Relaxed structures: Nb2Ni5Pd5

In Nb2Ni5Pd5, every Nb atom was replaced by V or Ta. Each began in the structure of Nb2Ni5Pd5, and the atoms and the lattice relaxed within its symmetry.

Nb2Ni5Pd5 (Pmmm), relaxed in r2SCAN (VASP):
{"group": "Pmmm", "cell": {"a": 3.717, "b": 3.85, "c": 11.316}, "sites": [["Nb", "1a", 0, 0, 0], ["Nb", "1d", 0.5, 0, 0.5], ["Ni", "1f", 0.5, 0.5, 0], ["Ni", "2s", 0.5, 0, 0.1546], ["Ni", "2t", 0.5, 0.5, 0.3313], ["Pd", "1g", 0, 0.5, 0.5], ["Pd", "2q", 0, 0, 0.3311], ["Pd", "2r", 0, 0.5, 0.1646]]}

Nb2Ni5Pd5 (Pmmm), relaxed in PBEsol (VASP):
{"group": "Pmmm", "cell": {"a": 3.698, "b": 3.819, "c": 11.238}, "sites": [["Nb", "1a", 0, 0, 0], ["Nb", "1d", 0.5, 0, 0.5], ["Ni", "1f", 0.5, 0.5, 0], ["Ni", "2s", 0.5, 0, 0.1557], ["Ni", "2t", 0.5, 0.5, 0.3312], ["Pd", "1g", 0, 0.5, 0.5], ["Pd", "2q", 0, 0, 0.3311], ["Pd", "2r", 0, 0.5, 0.1647]]}

V2Ni5Pd5 (Pmmm), relaxed in PBEsol (VASP):
{"group": "Pmmm", "cell": {"a": 3.605, "b": 3.753, "c": 11.078}, "sites": [["Ni", "1f", 0.5, 0.5, 0], ["Ni", "2s", 0.5, 0, 0.1504], ["Ni", "2t", 0.5, 0.5, 0.3321], ["Pd", "1g", 0, 0.5, 0.5], ["Pd", "2q", 0, 0, 0.3323], ["Pd", "2r", 0, 0.5, 0.1606], ["V", "1a", 0, 0, 0], ["V", "1d", 0.5, 0, 0.5]]}

Ta2Ni5Pd5 (Pmmm), relaxed in PBEsol (VASP):
{"group": "Pmmm", "cell": {"a": 3.701, "b": 3.82, "c": 11.232}, "sites": [["Ni", "1f", 0.5, 0.5, 0], ["Ni", "2s", 0.5, 0, 0.1556], ["Ni", "2t", 0.5, 0.5, 0.3314], ["Pd", "1g", 0, 0.5, 0.5], ["Pd", "2q", 0, 0, 0.3314], ["Pd", "2r", 0, 0.5, 0.1646], ["Ta", "1a", 0, 0, 0], ["Ta", "1d", 0.5, 0, 0.5]]}

V2Ni5Pd5 (Pmmm), held on the lattice of Nb2Ni5Pd5, spin-polarized, relaxed in r2SCAN (VASP) (doubtful):
{"group": "Pmmm", "cell": {"a": 3.717, "b": 3.85, "c": 11.317}, "sites": [["Ni", "1f", 0.5, 0.5, 0], ["Ni", "2s", 0.5, 0, 0.1467], ["Ni", "2t", 0.5, 0.5, 0.3283], ["Pd", "1g", 0, 0.5, 0.5], ["Pd", "2q", 0, 0, 0.33], ["Pd", "2r", 0, 0.5, 0.1586], ["V", "1a", 0, 0, 0], ["V", "1d", 0.5, 0, 0.5]]}

V2Ni5Pd5 (Pmmm), held on the lattice of Nb2Ni5Pd5, spin-polarized, relaxed in PBEsol (VASP):
{"group": "Pmmm", "cell": {"a": 3.698, "b": 3.819, "c": 11.238}, "sites": [["Ni", "1f", 0.5, 0.5, 0], ["Ni", "2s", 0.5, 0, 0.1483], ["Ni", "2t", 0.5, 0.5, 0.3336], ["Pd", "1g", 0, 0.5, 0.5], ["Pd", "2q", 0, 0, 0.3331], ["Pd", "2r", 0, 0.5, 0.1603], ["V", "1a", 0, 0, 0], ["V", "1d", 0.5, 0, 0.5]]}
